Relaxed structures: Mg2SiO4

In Mg2SiO4, one Mg atom in 8 was replaced by Ge, Ru or Ta. All runs used one cell of 28 atoms, in which the atoms and the lattice relaxed.

Ge substituting for Mg in Mg2SiO4 (Fd-3m), 1 in 8, relaxed in HSE06 (VASP):
{"group": "P2/m", "cell": {"a": 5.739, "b": 5.801, "c": 8.15, "beta": 91.15}, "sites": [["Ge", "1d", 0.5, 0, 0], ["Mg", "1a", 0, 0, 0], ["Mg", "1f", 0, 0.5, 0.5], ["Mg", "1h", 0.5, 0.5, 0.5], ["Mg", "4o", 0.25, 0.2508, 0.7491], ["O", "2m", 0.0108, 0, 0.2572], ["O", "2m", 0.4866, 0, 0.2741], ["O", "2n", 0.0091, 0.5, 0.2496], ["O", "2n", 0.4854, 0.5, 0.2442], ["O", "4o", 0.2343, 0.2728, 0.0078], ["O", "4o", 0.2462, 0.2393, 0.4959], ["Si", "2m", 0.2456, 0, 0.3825], ["Si", "2n", 0.2407, 0.5, 0.1302]]}

Ge substituting for Mg in Mg2SiO4 (Fd-3m), 1 in 8, relaxed in PBEsol (VASP):
{"group": "P2/m", "cell": {"a": 5.749, "b": 5.814, "c": 8.166, "beta": 91.19}, "sites": [["Ge", "1d", 0.5, 0, 0], ["Mg", "1a", 0, 0, 0], ["Mg", "1f", 0, 0.5, 0.5], ["Mg", "1h", 0.5, 0.5, 0.5], ["Mg", "4o", 0.2506, 0.2506, 0.7496], ["O", "2m", 0.0096, 0, 0.2565], ["O", "2m", 0.4877, 0, 0.2736], ["O", "2n", 0.0079, 0.5, 0.2499], ["O", "2n", 0.4865, 0.5, 0.2448], ["O", "4o", 0.2341, 0.272, 0.0071], ["O", "4o", 0.2463, 0.2403, 0.4964], ["Si", "2m", 0.2453, 0, 0.3826], ["Si", "2n", 0.2406, 0.5, 0.1305]]}

Ge substituting for Mg in Mg2SiO4 (Fd-3m), 1 in 8, relaxed in r2SCAN (VASP):
{"group": "P2/m", "cell": {"a": 5.736, "b": 5.799, "c": 8.145, "beta": 91.18}, "sites": [["Ge", "1d", 0.5, 0, 0], ["Mg", "1a", 0, 0, 0], ["Mg", "1f", 0, 0.5, 0.5], ["Mg", "1h", 0.5, 0.5, 0.5], ["Mg", "4o", 0.2505, 0.2507, 0.7495], ["O", "2m", 0.01, 0, 0.2568], ["O", "2m", 0.4872, 0, 0.2745], ["O", "2n", 0.0084, 0.5, 0.2498], ["O", "2n", 0.486, 0.5, 0.2445], ["O", "4o", 0.2336, 0.2727, 0.0074], ["O", "4o", 0.2461, 0.2399, 0.4962], ["Si", "2m", 0.2452, 0, 0.3826], ["Si", "2n", 0.2405, 0.5, 0.1305]]}

Ru substituting for Mg in Mg2SiO4 (Fd-3m), 1 in 8, relaxed in HSE06 (VASP):
{"group": "P2/m", "cell": {"a": 5.686, "b": 5.751, "c": 8.081, "beta": 91.17}, "sites": [["Mg", "1a", 0, 0, 0], ["Mg", "1f", 0, 0.5, 0.5], ["Mg", "1h", 0.5, 0.5, 0.5], ["Mg", "4o", 0.255, 0.2476, 0.7535], ["O", "2m", 0.0051, 0, 0.2552], ["O", "2m", 0.4788, 0, 0.2611], ["O", "2n", 0.0095, 0.5, 0.2456], ["O", "2n", 0.4911, 0.5, 0.2477], ["O", "4o", 0.2465, 0.2677, 0.0109], ["O", "4o", 0.2481, 0.2373, 0.4954], ["Ru", "1d", 0.5, 0, 0], ["Si", "2m", 0.2424, 0, 0.3782], ["Si", "2n", 0.2484, 0.5, 0.1318]]}

Ru substituting for Mg in Mg2SiO4 (Fd-3m), 1 in 8, relaxed in PBEsol (VASP):
{"group": "P2/m", "cell": {"a": 5.695, "b": 5.765, "c": 8.097, "beta": 91.35}, "sites": [["Mg", "1a", 0, 0, 0], ["Mg", "1f", 0, 0.5, 0.5], ["Mg", "1h", 0.5, 0.5, 0.5], ["Mg", "4o", 0.2565, 0.2468, 0.7547], ["O", "2m", 0.0025, 0, 0.2545], ["O", "2m", 0.4773, 0, 0.2597], ["O", "2n", 0.0079, 0.5, 0.2455], ["O", "2n", 0.4932, 0.5, 0.2492], ["O", "4o", 0.2477, 0.2664, 0.0117], ["O", "4o", 0.2481, 0.238, 0.4962], ["Ru", "1d", 0.5, 0, 0], ["Si", "2m", 0.2409, 0, 0.3782], ["Si", "2n", 0.2491, 0.5, 0.1331]]}

Ru substituting for Mg in Mg2SiO4 (Fd-3m), 1 in 8, relaxed in r2SCAN (VASP):
{"group": "P2/m", "cell": {"a": 5.686, "b": 5.755, "c": 8.082, "beta": 91.28}, "sites": [["Mg", "1a", 0, 0, 0], ["Mg", "1f", 0, 0.5, 0.5], ["Mg", "1h", 0.5, 0.5, 0.5], ["Mg", "4o", 0.2552, 0.2475, 0.7538], ["O", "2m", 0.0045, 0, 0.255], ["O", "2m", 0.4791, 0, 0.2622], ["O", "2n", 0.0086, 0.5, 0.2462], ["O", "2n", 0.4916, 0.5, 0.2481], ["O", "4o", 0.2451, 0.2681, 0.0109], ["O", "4o", 0.2479, 0.2379, 0.496], ["Ru", "1d", 0.5, 0, 0], ["Si", "2m", 0.242, 0, 0.3788], ["Si", "2n", 0.2478, 0.5, 0.1324]]}

Ta substituting for Mg in Mg2SiO4 (Fd-3m), 1 in 8, spin-polarized, relaxed in HSE06 (VASP):
{"group": "P2/m", "cell": {"a": 5.758, "b": 5.756, "c": 8.223, "beta": 91.76}, "sites": [["Mg", "1a", 0, 0, 0], ["Mg", "1f", 0, 0.5, 0.5], ["Mg", "1h", 0.5, 0.5, 0.5], ["Mg", "4o", 0.2535, 0.2437, 0.7506], ["O", "2m", 0.0061, 0, 0.2595], ["O", "2m", 0.4673, 0, 0.2669], ["O", "2n", 0.0065, 0.5, 0.2486], ["O", "2n", 0.493, 0.5, 0.2517], ["O", "4o", 0.2465, 0.2383, 0.4977], ["O", "4o", 0.2475, 0.2696, 0.0224], ["Si", "2m", 0.2397, 0, 0.383], ["Si", "2n", 0.2462, 0.5, 0.1424], ["Ta", "1d", 0.5, 0, 0]]}

Ta substituting for Mg in Mg2SiO4 (Fd-3m), 1 in 8, spin-polarized, relaxed in PBEsol (VASP):
{"group": "P2/m", "cell": {"a": 5.772, "b": 5.775, "c": 8.237, "beta": 91.61}, "sites": [["Mg", "1a", 0, 0, 0], ["Mg", "1f", 0, 0.5, 0.5], ["Mg", "1h", 0.5, 0.5, 0.5], ["Mg", "4o", 0.2528, 0.2437, 0.7512], ["O", "2m", 0.0056, 0, 0.2589], ["O", "2m", 0.4676, 0, 0.2641], ["O", "2n", 0.0055, 0.5, 0.2487], ["O", "2n", 0.4956, 0.5, 0.2528], ["O", "4o", 0.2472, 0.2389, 0.4982], ["O", "4o", 0.2499, 0.2687, 0.022], ["Si", "2m", 0.2394, 0, 0.3828], ["Si", "2n", 0.2479, 0.5, 0.1434], ["Ta", "1d", 0.5, 0, 0]]}

Ta substituting for Mg in Mg2SiO4 (Fd-3m), 1 in 8, spin-polarized, relaxed in r2SCAN (VASP):
{"group": "P2/m", "cell": {"a": 5.757, "b": 5.756, "c": 8.224, "beta": 91.9}, "sites": [["Mg", "1a", 0, 0, 0], ["Mg", "1f", 0, 0.5, 0.5], ["Mg", "1h", 0.5, 0.5, 0.5], ["Mg", "4o", 0.2541, 0.244, 0.7506], ["O", "2m", 0.0052, 0, 0.2591], ["O", "2m", 0.4676, 0, 0.2678], ["O", "2n", 0.0053, 0.5, 0.2491], ["O", "2n", 0.4928, 0.5, 0.2518], ["O", "4o", 0.246, 0.2695, 0.0223], ["O", "4o", 0.2464, 0.239, 0.4981], ["Si", "2m", 0.2394, 0, 0.3834], ["Si", "2n", 0.2449, 0.5, 0.1427], ["Ta", "1d", 0.5, 0, 0]]}
